Orthorhombic MgZr3Ir2NiGa2 from first principles

MgZr3Ir2NiGa2 was built from MgZr3Ir2NiAl2 (Amm2) by replacing Al by Ga.

We optimised the atoms and lattice with plane-wave r2SCAN in our DFT code, keeping the symmetry. We then ran the hybrid HSE06 (our DFT code) and the hybrid HISS (our DFT code) on the result. For comparison we relaxed it with the machine-learned potential SevenNet-0.

Computing times, on virtual CPUs of a shared AMD EPYC server
Method | k-points | One run
r2SCAN (our DFT code) | 9×5×5 | 72 s on 1 CPU
r2SCAN (GPAW) | 9×5×5 | not given
TM (VASP) | 9×5×5 | not given
r2SCAN (our DFT code, second run) | 9×5×5 | 47 s on 1 CPU
HISS (our DFT code) | 9×5×5 | 85 s on 6 CPUs
HSE06 (our DFT code) | 9×5×5 | 77 s on 6 CPUs
SevenNet-0 | n/a | 1 s on 1 CPU
PBEsol+DMFT (w2dynamics) | 10×6×6 | not given
One run is the wall time to compute the 9-atom cell from scratch, at fixed geometry with those k-points, plus any analysis of its bands, orbitals and charges, which differs between methods. DMFT's k-points and times are for primitive cells, which can have fewer atoms, and one run covers its bands and all the iterations of its loop.

The properties listed below are for a state with no moment on Ni. HSE06 tends to make a metal's bands too wide and its moments too large, so a GGA is often nearer to measurement. HISS tends to make a metal's bands too wide and its moments too large, so a GGA is often nearer to measurement. HISS is a doubly range-separated hybrid on PBE, with exact exchange only at middle range. The density of states is a broadened average over interpolated bands, and can be 20% or more from the value at the Fermi level itself.

Property | Method and value
Formation energy (eV/atom) | r2SCAN gives −0.752, SevenNet-0 gives −0.679
Volume per atom (Å³) | r2SCAN gives 17.10, SevenNet-0 gives 17.48
Bulk modulus (GPa) | SevenNet-0 gives 120
Density of states within 0.4 eV of E_F (states/eV per atom) | r2SCAN gives 0.53, HSE06 gives 0.43, HISS gives 0.40

It has no band gap in r2SCAN. It has none in HISS or HSE06 either. Dynamical mean-field theory (PBEsol+DMFT in w2dynamics; U = 8.5 eV and J = 0.93 eV on Ni d) describes the paramagnet at 600 K. Such results depend on U and J. The paramagnet is a Fermi liquid. It has a mass enhancement of 1.0 and no large unscreened d moment.

At 0 K, SevenNet-0 finds it unstable, with imaginary vibration in a supercell of 36 atoms (down to 42i cm⁻¹).

data_MgZr3Ir2NiGa2
_symmetry_space_group_name_H-M 'Amm2'
_symmetry_Int_Tables_number 38
_cell_length_a 3.339
_cell_length_b 12.684
_cell_length_c 7.266
_cell_angle_alpha 90
_cell_angle_beta 90
_cell_angle_gamma 90
loop_
_atom_site_label
_atom_site_fract_x
_atom_site_fract_y
_atom_site_fract_z
Mg1 0 0 0.9989
Ga1 0 0.128 0.3675
Ni1 0.5 0 0.2671
Zr1 0.5 0 0.6388
Zr2 0.5 0.2064 0.0442
Ir1 0 0.3332 0.2457